Mg5Se3Te2 (R3m)

This crystal was built from Cd5Se3Te2 (R3m; itself made from CdSe by substitution) by replacing Cd by Mg.

Method
r2SCAN: meta-GGA DFT, gave the structure
HSE06: hybrid DFT, relaxed for itself
PBEsol: plane-wave DFT, relaxed for itself

Computing times, on virtual CPUs of a shared AMD EPYC server
Method | k-points | One run
r2SCAN | 8×8×8 | 3.2 min on 2 CPUs
PBEsol | 8×8×8 | 2.6 min on 1 CPU
HSE06 | 4×4×4 | 72 s on 4 CPUs
Hartree-Fock+SOC | 4×4×4 | 8.6 min on 16 CPUs
One run is the wall time to compute the 10-atom cell from scratch, at fixed geometry with those k-points, plus any analysis of its bands, orbitals and charges, which differs between methods. Semilocal runs correct the energies, forces and stresses of HSE06 and Hartree-Fock+SOC for a coarse k-mesh, and a single run's time leaves them out.

Spin-orbit coupling is left out of the properties listed below, though the crystal holds Te. The HSE06 k-mesh is coarse, which can put its gap about 0.1 eV off.

Structure
The crystal is trigonal (R3m). Its primitive cell in JSON:
{"lattice_angstrom": [[0.0, -3.7649, -2.1737], [0.0, 3.7649, -2.1737], [17.8029, 1.255, 2.1737]], "species": ["Se", "Se", "Se", "Mg", "Mg", "Mg", "Mg", "Mg", "Te", "Te"], "fractional": [[0.4966, 0.2483, 0.745], [0.7046, 0.8523, 0.5569], [0.1007, 0.0503, 0.151], [0.0042, 0.0021, 0.0063], [0.1921, 0.5961, 0.7882], [0.4002, 0.2001, 0.6003], [0.6082, 0.8041, 0.4122], [0.7961, 0.398, 0.1941], [0.2967, 0.6483, 0.945], [0.9006, 0.4503, 0.351]]}

Properties
Method | Band gap (eV) | Formation energy (eV/atom) | Volume per atom (Å³) | Mean static permittivity
r2SCAN | 2.31 | −1.278 | 29.14 | n/a
HSE06 | 2.54 | −1.240 | 29.17 | n/a
PBEsol | 1.59 | −1.037 | 28.88 | 7.7

In r2SCAN the gap is direct; the valence edge is mainly Te p; the conduction edge is mainly Mg s and Se s. Hartree-Fock typically makes a semiconductor's gap 5.9 eV too wide. Hartree-Fock+SOC in a DFT program disagrees on the band gap, giving 7.75 eV.

Stability
At 0 K, r2SCAN finds no imaginary vibration at the zone centre.